Relaxed structures: Cs2GeClBr5

In Cs2GeClBr5, every Cs atom was replaced by K, Rb or Tl. Each began in the structure of Cs2GeClBr5, and the atoms and the lattice relaxed within its symmetry.

Cs2GeClBr5 (I4mm), relaxed in PBEsol (VASP):
{"group": "I4mm", "cell": {"a": 7.47, "c": 10.657}, "sites": [["Br", "2a", 0, 0, 0.4838], ["Br", "8c", 0.2359, 0.2359, 0.2493], ["Cl", "2a", 0, 0, 0.0315], ["Cs", "4b", 0, 0.5, 0.0001], ["Ge", "2a", 0, 0, 0.2486]]}

K2GeClBr5 (I4mm), unstable to distortion according to a learned potential, relaxed in PBEsol (VASP):
{"group": "I4mm", "cell": {"a": 7.266, "c": 10.1}, "sites": [["Br", "2a", 0, 0, 0.4942], ["Br", "8c", 0.2417, 0.2417, 0.2492], ["Cl", "2a", 0, 0, 0.0202], ["Ge", "2a", 0, 0, 0.2482], ["K", "4b", 0, 0.5, 0.0007]]}

K2GeClBr5 (I4mm), unstable to distortion according to a learned potential, relaxed in r2SCAN (VASP):
{"group": "I4mm", "cell": {"a": 7.344, "c": 10.174}, "sites": [["Br", "2a", 0, 0, 0.4927], ["Br", "8c", 0.2397, 0.2397, 0.2493], ["Cl", "2a", 0, 0, 0.0217], ["Ge", "2a", 0, 0, 0.2483], ["K", "4b", 0, 0.5, 0.0005]]}

Rb2GeClBr5 (I4mm), relaxed in PBEsol (VASP):
{"group": "I4mm", "cell": {"a": 7.334, "c": 10.319}, "sites": [["Br", "2a", 0, 0, 0.4903], ["Br", "8c", 0.2398, 0.2398, 0.2493], ["Cl", "2a", 0, 0, 0.0247], ["Ge", "2a", 0, 0, 0.2485], ["Rb", "4b", 0, 0.5, 0.0002]]}

Rb2GeClBr5 (I4mm), relaxed in r2SCAN (VASP):
{"group": "I4mm", "cell": {"a": 7.423, "c": 10.423}, "sites": [["Br", "2a", 0, 0, 0.4883], ["Br", "8c", 0.2376, 0.2376, 0.2493], ["Cl", "2a", 0, 0, 0.0266], ["Ge", "2a", 0, 0, 0.2484], ["Rb", "4b", 0, 0.5, 0.0002]]}

Tl2GeClBr5 (I4mm), unstable to distortion according to a learned potential, relaxed in PBEsol (VASP):
{"group": "I4mm", "cell": {"a": 7.167, "c": 9.893}, "sites": [["Br", "2a", 0, 0, 0.498], ["Br", "8c", 0.2451, 0.2451, 0.2489], ["Cl", "2a", 0, 0, 0.0151], ["Ge", "2a", 0, 0, 0.2473], ["Tl", "4b", 0, 0.5, 0.0026]]}

Tl2GeClBr5 (I4mm), unstable to distortion according to a learned potential, relaxed in r2SCAN (VASP):
{"group": "I4mm", "cell": {"a": 7.307, "c": 10.101}, "sites": [["Br", "2a", 0, 0, 0.4938], ["Br", "8c", 0.2411, 0.2411, 0.249], ["Cl", "2a", 0, 0, 0.0199], ["Ge", "2a", 0, 0, 0.2476], ["Tl", "4b", 0, 0.5, 0.0019]]}

Rb2GeClBr5 (I4mm), held on the lattice of Cs2GeClBr5, relaxed in HSE06 (VASP):
{"group": "I4mm", "cell": {"a": 7.709, "c": 10.957}, "sites": [["Br", "2a", 0, 0, 0.4764], ["Br", "8c", 0.2283, 0.2283, 0.2489], ["Cl", "2a", 0, 0, 0.0379], ["Ge", "2a", 0, 0, 0.2481], ["Rb", "4b", 0, 0.5, 0.0015]]}

Rb2GeClBr5 (I4mm), held on the lattice of Cs2GeClBr5, relaxed in PBEsol (VASP):
{"group": "I4mm", "cell": {"a": 7.47, "c": 10.657}, "sites": [["Br", "2a", 0, 0, 0.4836], ["Br", "8c", 0.236, 0.236, 0.249], ["Cl", "2a", 0, 0, 0.0312], ["Ge", "2a", 0, 0, 0.2482], ["Rb", "4b", 0, 0.5, 0.001]]}

Rb2GeClBr5 (I4mm), held on the lattice of Cs2GeClBr5, relaxed in r2SCAN (VASP):
{"group": "I4mm", "cell": {"a": 7.59, "c": 10.817}, "sites": [["Br", "2a", 0, 0, 0.4809], ["Br", "8c", 0.2331, 0.2331, 0.249], ["Cl", "2a", 0, 0, 0.0339], ["Ge", "2a", 0, 0, 0.2481], ["Rb", "4b", 0, 0.5, 0.0011]]}
